Computed properties of CsKAu2Pb (Cc)

CsKAu2Pb was derived from K2Au2Pb (C2/c) by replacing 50% of the K by Cs in an ordered pattern.

Structure relaxed by r2SCAN in our DFT code. Relaxed separately: the hybrid HSE06 (our DFT code) and PBEsol (our DFT code).

Computing times, on virtual CPUs of a shared AMD EPYC server
Method | k-points | One run
r2SCAN (our DFT code) | 6×6×4 | 3.7 min on 1 CPU
PBEsol (our DFT code) | 6×6×4 | 1.9 min on 1 CPU
r2SCAN+SOC (our DFT code) | 6×6×4 | 2.7 min on 4 CPUs
HSE06 (our DFT code) | 6×6×4 | 93 s on 8 CPUs
One run is the wall time to compute the 10-atom cell from scratch, at fixed geometry with those k-points, plus any analysis of its bands, orbitals and charges, which differs between methods.

HSE06 tends to make a metal's bands too wide and its moments too large, so a GGA is often nearer to measurement. The density of states is a broadened average over interpolated bands, and can be 20% or more from the value at the Fermi level itself.

Formation energy (eV/atom): r2SCAN gives −0.314, HSE06 gives −0.223, PBEsol gives −0.208
Volume per atom (Å³): r2SCAN gives 33.60, HSE06 gives 34.50, PBEsol gives 32.38
Bulk modulus (GPa): PBEsol gives 25
Density of states within 0.4 eV of E_F (states/eV per atom): r2SCAN gives 0.33, HSE06 gives 0.28, PBEsol gives 0.36

It has no band gap in r2SCAN. It has none in HSE06 either. r2SCAN-L in the program VASP has no result, as it failed a test of convergence.

At 0 K, r2SCAN finds no imaginary vibration at the zone centre. Its r2SCAN energy of mixing from K2Au2Pb and Cs2Au2Pb in the C2/c structure is +9 meV/atom.

The crystal is monoclinic (Cc). Its primitive cell in JSON:
{"lattice_angstrom": [[5.8062, -3.5948, 0.063], [5.8062, 3.5948, 0.063], [-1.5414, 0.0, 8.031]], "species": ["Cs", "Cs", "K", "K", "Au", "Au", "Au", "Au", "Pb", "Pb"], "fractional": [[0.026, 0.2616, 0.1262], [0.2616, 0.026, 0.6262], [0.9794, 0.7254, 0.8682], [0.7254, 0.9794, 0.3682], [0.7806, 0.5139, 0.4988], [0.1897, 0.5289, 0.5088], [0.5289, 0.1897, 0.0088], [0.5139, 0.7806, 0.9988], [0.4156, 0.5789, 0.248], [0.5789, 0.4156, 0.748]]}